Crystal record: AuAg2Zn (I4/mmm)

AuAg2Zn was derived from AuCu2Zn (I4/mmm) by replacing Cu by Ag.

Method
The geometry is from r2SCAN (our DFT code, 500 eV cutoff) under symmetry constraints. Values from PBEsol (our DFT code) follow a separate relaxation.

Computing times, on virtual CPUs of a shared AMD EPYC server
Method | k-points | One run
r2SCAN (our DFT code) | 13×13×13 | 70 s on 1 CPU
PBEsol (our DFT code) | 13×13×13 | 38 s on 1 CPU
TM (VASP) | 13×13×13 | not given
r2SCAN+rVV10+SOC (our DFT code) | 13×13×13 | 58 s on 2 CPUs
HSE06 (our DFT code) | 11×11×11 | 44 s on 8 CPUs
HSEsol (our DFT code) | 11×11×11 | 52 s on 8 CPUs
One run is the wall time to compute the 4-atom cell from scratch, at fixed geometry with those k-points, plus any analysis of its bands, orbitals and charges, which differs between methods.

The plasma energy is the unscreened one, from the bands' slopes on the Fermi surface, which was sampled on a fine grid of its own, and not on the k-mesh. It is not the plasmon's energy, which is shifted by transitions between bands. Among metals that have been measured, Drude fits to optical data mostly come within 10% of such values for simple and noble metals. They are up to about 40% lower for transition metals and their compounds, and lower still for strongly correlated ones. The mean over directions is a root mean square. Spin-orbit coupling can matter with Au: in tests on metals with 5d elements, it lowered the plasma energy by 5% typically and 17% at most. The resistivity is only the part that phonons cause in a perfect, ordered crystal, by the Boltzmann equation with harmonic phonons and no thermal expansion. In tests, half of 74 compounds measured 1.1 to 2 times r2SCAN's value, or 1.2 to 2.1 times PBEsol's, in part from their defects. A quarter measured more, carbides often several times as much, and a few about a third less than was computed. Spin-orbit coupling is left out, and can matter with Au: in tests with Ta, W, Re, Ir and Pt, leaving it out put the resistivity 4 to 36% low. The mean over directions is the inverse of the mean conductivity, and is near a polycrystal's value.

Properties
Method | Formation energy (eV/atom) | Volume per atom (Å³) | Resistivity from phonons at 300 K (mean over directions), in μΩ cm | Drude plasma energy (mean over directions), in eV
r2SCAN | −0.091 | 16.54 | 5.64 | 8.65
PBEsol | −0.101 | 16.07 | 5.14 | 8.48

It has no band gap in r2SCAN. It has none in HSE06 or HSEsol either.

Stability
At 0 K, r2SCAN finds no imaginary vibration in a supercell of 500 atoms.

Structure
{"space_group": "I4/mmm (No. 139)", "abc_angstrom": [3.969, 3.969, 8.401], "angles": [90, 90, 90], "sites": [["Ag", "4d", 0, 0.5, 0.25], ["Zn", "2b", 0, 0, 0.5], ["Au", "2a", 0, 0, 0]]}